Relaxed structures: Sn2SSe

One point defect at a time was put into Sn2SSe: S-on-Se antisite; Sn vacancy (next to 3 S); S-on-Sn antisite (next to 3 S). The perfect cell has 28 atoms. Its lattice was held, and the atoms relaxed.

A neutral S-on-Se antisite in Sn2SSe (R3m), 28-atom cell, relaxed in rVV10:
{"group": "R3", "cell": {"a": 10.87, "c": 23.394}, "sites": [["S", "3a", 0, 0, 0.7144], ["S", "3a", 0, 0, 0.8899], ["S", "9b", 0.0468, 0.2386, 0.3808], ["S", "9b", 0.1436, 0.7161, 0.7143], ["Se", "9b", 0.0501, 0.2397, 0.5515], ["Se", "9b", 0.1423, 0.7143, 0.8848], ["Sn", "3a", 0, 0, 0.1099], ["Sn", "3a", 0, 0, 0.2858], ["Sn", "9b", 0.0464, 0.2321, 0.9516], ["Sn", "9b", 0.047, 0.2375, 0.7764], ["Sn", "9b", 0.1423, 0.7137, 0.1096], ["Sn", "9b", 0.1443, 0.7164, 0.2858]]}

A neutral Sn vacancy (next to 3 S) in Sn2SSe (R3m), 28-atom cell, relaxed in rVV10:
{"group": "R3", "cell": {"a": 10.87, "c": 23.394}, "sites": [["S", "3a", 0, 0, 0.4275], ["S", "9b", 0.0433, 0.239, 0.0943], ["S", "9b", 0.1238, 0.7164, 0.425], ["Se", "3a", 0, 0, 0.6005], ["Se", "9b", 0.052, 0.2428, 0.2683], ["Se", "9b", 0.14, 0.7159, 0.6009], ["Sn", "3a", 0, 0, 0.9969], ["Sn", "9b", 0.0469, 0.2352, 0.6694], ["Sn", "9b", 0.0561, 0.2436, 0.489], ["Sn", "9b", 0.1369, 0.7117, 0.8224], ["Sn", "9b", 0.1403, 0.7117, 0.0027]]}

A neutral S-on-Sn antisite (next to 3 S) in Sn2SSe (R3m), 28-atom cell, relaxed in rVV10:
28
Lattice="6.1624 1.186 7.7979 4.1083 -4.7439 -7.7979 2.0541 5.9298 -7.7979" pbc="T T T"
Se 4.082 -0.036 -9.364
Se 8.205 -0.116 -9.288
Se 6.141 3.557 -9.264
Sn 4.095 2.393 -7.81
Sn 6.183 -1.224 -7.684
Sn 8.229 2.348 -7.722
S 7.846 -2.229 -5.772
S 8.23 4.527 -5.661
S 4.044 -2.371 -5.581
S 6.089 1.13 -5.577
S 10.21 1.143 -5.575
S 2.179 1.17 -5.574
S 4.243 4.793 -5.645
Sn 6.154 -3.601 -4.206
Sn 8.18 -0.088 -4.162
Sn 10.181 3.539 -4.168
Sn 6.188 3.588 -4.188
Sn 4.114 -0.042 -4.051
Sn 1.725 3.375 -3.869
Se 8.196 -2.421 -1.585
Se 6.188 1.122 -1.597
Se 8.209 4.722 -1.604
Se 2.139 1.169 -1.403
Sn 8.181 -0.089 -0.005
Sn 6.187 3.489 -0.007
Sn 8.205 7.06 -0.031
Sn 4.171 -0.021 0.197
S 6.635 2.219 3.477
